LaScCu2O2Te2 (P4mm)

This crystal was derived from LaYCu2O2Te2 (P4mm) by replacing Y by Sc.

Method
Structure relaxed by r2SCAN in the program VASP. Also run on that structure: the hybrid HSE06 (VASP). Relaxed separately: PBEsol (VASP) and the machine-learned potential MACE-MPA-0.

Computing times, on virtual CPUs of a shared Intel Xeon server
Method | k-points | One run
r2SCAN (VASP) | 10×10×4 | 3 min on 6 CPUs
PBEsol (VASP) | 10×10×4 | 3.7 min on 2 CPUs
HSE06 (VASP) | 6×6×3 | 21 min on 16 CPUs
MACE-MPA-0 | n/a | under 1 s on 1 CPU
One run is the wall time to compute the 8-atom cell from scratch, at fixed geometry with those k-points, plus any analysis of its bands, orbitals and charges, which differs between methods.

Spin-orbit coupling is left out of the properties listed below, though the crystal holds Te.

Structure
data_LaScCu2O2Te2
_symmetry_space_group_name_H-M 'P4mm'
_symmetry_Int_Tables_number 99
_cell_length_a 3.988
_cell_length_b 3.988
_cell_length_c 9.431
_cell_angle_alpha 90
_cell_angle_beta 90
_cell_angle_gamma 90
loop_
_atom_site_label
_atom_site_fract_x
_atom_site_fract_y
_atom_site_fract_z
O1 0 0.5 0.1421
Cu1 0 0.5 0.6202
Sc1 0.5 0.5 0.2308
Te1 0 0 0.4379
Te2 0.5 0.5 0.8053
La1 0 0 0.0038

La has 4 O at 2.38 Å; Sc has 4 O at 2.16 Å.

Properties
Property | Method and value
Band gap (eV) | r2SCAN gives 0.56, HSE06 gives 1.16, PBEsol gives 0.36
Formation energy (eV/atom) | r2SCAN gives −1.944, PBEsol gives −1.789, MACE-MPA-0 gives −1.826
Volume per atom (Å³) | r2SCAN gives 18.74, PBEsol gives 18.09, MACE-MPA-0 gives 19.19
Harmonic-mean electron mass (m_e) | r2SCAN gives 0.922

In r2SCAN the gap is indirect; the valence edge is mainly Te p and Cu d; the conduction edge is mainly Sc d.

Stability
At 0 K, MACE-MPA-0 finds it unstable against strain.